Relaxed structures: Sr2CoBiO6

In Sr2CoBiO6, every Bi atom was replaced by P, As or Sb. Each began in the structure of Sr2CoBiO6, and the atoms and the lattice relaxed within its symmetry.

Sr2CoBiO6 (I4/m), spin-polarized, unstable to distortion according to a learned potential, relaxed in r2SCAN (VASP) (doubtful):
{"group": "I4/m", "cell": {"a": 5.74, "c": 8.054}, "sites": [["Bi", "2a", 0, 0, 0], ["Co", "2b", 0, 0, 0.5], ["O", "4e", 0, 0, 0.2668], ["O", "8h", 0.1953, 0.3019, 0.5], ["Sr", "4d", 0, 0.5, 0.25]]}

Sr2CoBiO6 (I4/m), spin-polarized, unstable to distortion according to a learned potential, relaxed in r2SCAN-L (VASP) (doubtful):
{"group": "I4/m", "cell": {"a": 5.559, "c": 8.28}, "sites": [["Bi", "2a", 0, 0, 0], ["Co", "2b", 0, 0, 0.5], ["O", "4e", 0, 0, 0.2602], ["O", "8h", 0.1761, 0.2954, 0.5], ["Sr", "4d", 0, 0.5, 0.25]]}

Sr2CoAsO6 (I4/m), spin-polarized, not the ground state, relaxed in r2SCAN (VASP):
{"group": "I4/m", "cell": {"a": 5.533, "c": 7.49}, "sites": [["As", "2a", 0, 0, 0], ["Co", "2b", 0, 0, 0.5], ["O", "4e", 0, 0, 0.2529], ["O", "8h", 0.2177, 0.7535, 0], ["Sr", "4d", 0, 0.5, 0.25]]}

Sr2CoSbO6 (I4/m), spin-polarized, not the ground state, relaxed in r2SCAN (VASP) (doubtful):
{"group": "I4/m", "cell": {"a": 5.658, "c": 7.782}, "sites": [["Co", "2b", 0, 0, 0.5], ["O", "4e", 0, 0, 0.2585], ["O", "8h", 0.2064, 0.7202, 0], ["Sb", "2a", 0, 0, 0], ["Sr", "4d", 0, 0.5, 0.25]]}

Sr2CoSbO6 (I4/m), spin-polarized, not the ground state, relaxed in r2SCAN-L (VASP):
{"group": "I4/m", "cell": {"a": 5.673, "c": 7.825}, "sites": [["Co", "2b", 0, 0, 0.5], ["O", "4e", 0, 0, 0.2586], ["O", "8h", 0.2018, 0.7161, 0], ["Sb", "2a", 0, 0, 0], ["Sr", "4d", 0, 0.5, 0.25]]}

Sr2CoSbO6 (I4/m), held on the lattice of Sr2CoBiO6, spin-polarized, relaxed in PBEsol (our DFT code):
{"group": "I4/m", "cell": {"a": 5.583, "c": 8.172}, "sites": [["Co", "2b", 0, 0, 0.5], ["O", "4e", 0, 0, 0.2457], ["O", "8h", 0.2063, 0.2924, 0.5], ["Sb", "2a", 0, 0, 0], ["Sr", "4d", 0, 0.5, 0.25]]}

Sr2CoSbO6 (I4/m), held on the lattice of Sr2CoBiO6, spin-polarized, relaxed in r2SCAN (VASP):
{"group": "I4/m", "cell": {"a": 5.74, "c": 8.054}, "sites": [["Co", "2b", 0, 0, 0.5], ["O", "4e", 0, 0, 0.2596], ["O", "8h", 0.1991, 0.7178, 0], ["Sb", "2a", 0, 0, 0], ["Sr", "4d", 0, 0.5, 0.25]]}
